Crystal record: CaLa2TiO6 (C2/m)

This crystal was built from MgLa2TiO6 (C2/m) by replacing Mg by Ca.

How was it computed?
HSE06: hybrid DFT (our DFT code), gave the structure
r2SCAN: meta-GGA DFT (our DFT code), relaxed for itself
MACE-MPA-0+D3(BJ): machine-learned potential, relaxed for itself

Computing times, on virtual CPUs of a shared AMD EPYC server
Method | k-points | One run
HSE06 (our DFT code) | 5×5×5 | 82 s on 2 CPUs
HSE06 (VASP) | 3×3×3 | not given
r2SCAN (our DFT code) | 5×5×5 | 43 s on 1 CPU
r2SCAN+D3(BJ)-ATM (our DFT code) | 5×5×5 | 26 s on 1 CPU
B3PW91 (VASP) | 3×3×3 | not given
HSE06+BSE (VASP) | 5×5×5 | not given
MACE-MPA-0+D3(BJ) | n/a | under 1 s on 1 CPU
One run is the wall time to compute the 10-atom cell from scratch, at fixed geometry with those k-points, plus any analysis of its bands, orbitals and charges, which differs between methods. Semilocal runs correct the energies, forces and stresses of HSE06 (VASP) for a coarse k-mesh, and a single run's time leaves them out. The time of a method with +BSE in its name includes its semilocal bands and screening, but not the run whose gap it borrows.

A machine-learned potential finds that this structure, once disturbed, distorts and gains at least 26 meV per atom.

What does the calculation predict?
Property | HSE06 | r2SCAN | MACE-MPA-0+D3(BJ)
Band gap (eV) | 4.81 | 3.52 | n/a
Formation energy (eV/atom) | −3.389 | −3.560 | −3.522
Volume per atom (Å³) | 13.51 | 13.57 | 13.54
Bulk modulus (GPa) | n/a | n/a | 139

In HSE06 the gap is indirect; the conduction edge is mainly Ti d.

What is known of its stability?
At 0 K, PBEsol in our DFT code finds no imaginary vibration at the zone centre, though MACE-MPA-0+D3(BJ) finds it unstable, with imaginary vibration in a supercell of 80 atoms (down to 98i cm⁻¹).

Where are the atoms?
The crystal is monoclinic (C2/m). Its primitive cell in JSON:
{"lattice_angstrom": [[4.9429, -2.8541, 0.0636], [4.9429, 2.8541, 0.0636], [-3.2501, 0.0, 4.7473]], "species": ["O", "O", "O", "O", "O", "O", "Ca", "Ti", "La", "La"], "fractional": [[0.2752, 0.2752, 0.1592], [0.7248, 0.7248, 0.8408], [0.8046, 0.3304, 0.3396], [0.1954, 0.6696, 0.6604], [0.6696, 0.1954, 0.6604], [0.3304, 0.8046, 0.3396], [0.0, 0.0, 0.0], [0.5, 0.5, 0.5], [0.2473, 0.2473, 0.7261], [0.7527, 0.7527, 0.2739]]}